Ti4Ta4CN7 (Amm2)

Ti4Ta4CN7 was built from Ti4V4CN7 (Amm2; itself made from TiN by substitution) by replacing V by Ta.

Method
The geometry is from PBEsol (GPAW, 850 eV cutoff) under symmetry constraints. Values from the machine-learned potential MACE-MPA-0 follow a separate relaxation.

Computing times, on virtual CPUs of a shared server
Method | k-points | One run
PBEsol (GPAW) | 7×5×5 | 4 min on 8 CPUs
r2SCAN+rVV10 (VASP) | 7×5×5 | not given
MACE-MPA-0 | n/a | 1.7 s on 1 CPU
One run is the wall time to compute the 16-atom cell from scratch, at fixed geometry with those k-points, plus any analysis of its bands, orbitals and charges, which differs between methods.

The formation energy's elemental references include diamond-cubic C. The density of states is a broadened average over interpolated bands, and can be 20% or more from the value at the Fermi level itself.

Properties
Formation energy (eV/atom): PBEsol gives −1.425, MACE-MPA-0 gives −1.314
Volume per atom (Å³): PBEsol gives 10.03, MACE-MPA-0 gives 10.18
Bulk modulus (GPa): MACE-MPA-0 gives 271
Density of states within 0.4 eV of E_F (states/eV per atom): PBEsol gives 0.40

It has no band gap in PBEsol, and the states at the Fermi level are mainly Ti d and Ta d.

Stability
At 0 K, MACE-MPA-0 finds no imaginary vibration in a supercell of 32 atoms.

Structure
data_Ti4Ta4CN7
_symmetry_space_group_name_H-M 'Amm2'
_symmetry_Int_Tables_number 38
_cell_length_a 4.287
_cell_length_b 8.652
_cell_length_c 8.649
_cell_angle_alpha 90
_cell_angle_beta 90
_cell_angle_gamma 90
loop_
_atom_site_label
_atom_site_fract_x
_atom_site_fract_y
_atom_site_fract_z
C1 0 0 0.2474
N1 0.5 0.2474 0.2488
N2 0.5 0 0.0038
N3 0 0.247 0.0001
N4 0.5 0 0.4976
N5 0 0 0.7531
Ti1 0 0 0.0079
Ti2 0 0.2431 0.2506
Ti3 0.5 0 0.2463
Ta1 0.5 0.2541 0.4986
Ta2 0 0 0.4934
Ta3 0.5 0 0.7544